Computed properties of Ni3PdAu2Zn2 (Fmmm)

This crystal was built from Ni2AuZn (P4/mmm) by replacing 25% of the Ni by Pd in an ordered pattern.

How was it computed?
r2SCAN: meta-GGA DFT, gave the structure
PBEsol: plane-wave DFT, relaxed for itself
SevenNet-l3i5: machine-learned potential, relaxed for itself

Computing times, on virtual CPUs of a shared AMD EPYC server
Method | k-points | One run
r2SCAN | 9×9×9 | 1.9 min on 2 CPUs
PBEsol | 9×9×9 | 2.4 min on 1 CPU
SevenNet-l3i5 | n/a | under 1 s on 1 CPU
PBEsol+DMFT (w2dynamics) | 8×8×8 | not given
One run is the wall time to compute the 8-atom cell from scratch, at fixed geometry with those k-points, plus any analysis of its bands, orbitals and charges, which differs between methods. DMFT's k-points and times are for primitive cells, which can have fewer atoms, and one run covers its bands and all the iterations of its loop.

r2SCAN tends to overstate a metal's moments. The density of states is a broadened average over interpolated bands, and can be 20% or more from the value at the Fermi level itself. The spins were started parallel, and another order may lie lower.

Where are the atoms?
The crystal is orthorhombic (Fmmm). Its primitive cell in extended XYZ format, in Å:
8
Lattice="3.6908 0 3.7358 0 3.9099 3.7358 -3.6908 0 3.7358" pbc="T T T"
Pd 0 1.955 1.868
Ni 0 1.955 5.604
Ni 1.845 0 1.868
Ni -1.845 0 1.868
Zn -1.845 1.955 3.736
Zn 1.845 1.955 3.736
Au 0 0 0
Au 0 0 3.736

What does the calculation predict?
Property | r2SCAN | PBEsol | SevenNet-l3i5
Formation energy (eV/atom) | −0.132 | −0.152 | −0.165
Spin moment per atom (μB) | 0.16 | 0.11 | n/a
Volume per atom (Å³) | 13.48 | 13.25 | 14.12
Bulk modulus (GPa) | 172 | 182 | 145
Density of states within 0.4 eV of E_F (states/eV per atom) | 0.72 | 0.99 | n/a
Shear modulus (GPa) | 60 | 61 | 43
Debye temperature from elasticity (K) | 310 | 310 | 263

It has no band gap in r2SCAN, and the states at the Fermi level are mainly Ni d. Dynamical mean-field theory (PBEsol+DMFT in w2dynamics; U = 8.5 eV and J = 0.93 eV on Ni d) describes the paramagnet at 600 K. Such results depend on U and J. The paramagnet is a Fermi liquid. It has a mass enhancement of 2.2 and no large unscreened d moment.

What is known of its stability?
At 0 K, PBEsol finds no imaginary vibration at the zone centre.